Orthorhombic RhCu6Ag2 from first principles

This crystal was built from RhCu8 (I4/mmm) by replacing 25% of the Cu by Ag in an ordered pattern.

Our DFT code relaxed the cell in r2SCAN, with our DFT code's soft PAW datasets, plane waves to 500 eV, Gaussian smearing of 0.1 eV. A copy was also relaxed with the hybrid HSE06 (our DFT code), PBEsol (our DFT code) and the machine-learned potential MACE-MPA-0.

Computing times, on virtual CPUs of a shared AMD EPYC server
Method | k-points | One run
r2SCAN (our DFT code) | 9×9×9 | 3.7 min on 1 CPU
r2SCAN (VASP) | 9×9×9 | not given
PBEsol (our DFT code) | 9×9×9 | 2.4 min on 1 CPU
r2SCAN+SOC (our DFT code) | 9×9×9 | 2.3 min on 4 CPUs
HSE06 (our DFT code) | 9×9×9 | 90 s on 16 CPUs
MACE-MPA-0 | n/a | under 1 s on 1 CPU
One run is the wall time to compute the 9-atom cell from scratch, at fixed geometry with those k-points, plus any analysis of its bands, orbitals and charges, which differs between methods.

HSE06 tends to make a metal's bands too wide and its moments too large, so a GGA is often nearer to measurement. The density of states is a broadened average over interpolated bands, and can be 20% or more from the value at the Fermi level itself.

Formation energy (eV/atom): r2SCAN gives 0.100, HSE06 gives 0.072, PBEsol gives 0.097, MACE-MPA-0 gives 0.086
Volume per atom (Å³): r2SCAN gives 13.04, HSE06 gives 13.46, PBEsol gives 12.81, MACE-MPA-0 gives 13.66
Bulk modulus (GPa): PBEsol gives 164, MACE-MPA-0 gives 126
Density of states within 0.4 eV of E_F (states/eV per atom): r2SCAN gives 0.43, HSE06 gives 0.28, PBEsol gives 0.47
Shear modulus (GPa): PBEsol gives 51, MACE-MPA-0 gives 43
Debye temperature from elasticity (K): PBEsol gives 321, MACE-MPA-0 gives 300

It has no band gap in r2SCAN. It has none in HSE06 either.

At 0 K, PBEsol finds no imaginary vibration at the zone centre. In r2SCAN it is unstable against its elements.

The crystal is orthorhombic (Imm2). Its primitive cell in POSCAR format:
RhCu6Ag2
1.0
-3.9303 3.9298 1.8995
3.9303 -3.9298 1.8995
3.9303 3.9298 -1.8995
Cu Ag Rh
6 2 1
Direct
0.3321 0.3385 0.6706
0.3321 0.6615 0.9935
0.0025 0.3398 0.3423
0.0025 0.6602 0.6627
0.3432 0 0.3432
0.6605 0 0.6605
0.6715 0.6742 0.3457
0.6715 0.3258 0.9973
0.9841 0 0.9841